Relaxed structures: Cd3Hg2Te5

In Cd3Hg2Te5, every Te atom was replaced by S or Se. Each began in the structure of Cd3Hg2Te5, and the atoms and the lattice relaxed within its symmetry.

Cd3Hg2S5 (I-4m2), relaxed in PBEsol (VASP):
{"group": "I-4m2", "cell": {"a": 4.145, "c": 29.21}, "sites": [["Cd", "2b", 0, 0, 0.5], ["Cd", "4e", 0, 0, 0.0991], ["Hg", "4e", 0, 0, 0.3007], ["S", "2c", 0, 0.5, 0.25], ["S", "4f", 0, 0.5, 0.0496], ["S", "4f", 0, 0.5, 0.6486]]}

Cd3Hg2Se5 (I-4m2), relaxed in PBEsol (VASP):
{"group": "I-4m2", "cell": {"a": 4.328, "c": 30.484}, "sites": [["Cd", "2b", 0, 0, 0.5], ["Cd", "4e", 0, 0, 0.0992], ["Hg", "4e", 0, 0, 0.3006], ["Se", "2c", 0, 0.5, 0.25], ["Se", "4f", 0, 0.5, 0.0496], ["Se", "4f", 0, 0.5, 0.6488]]}
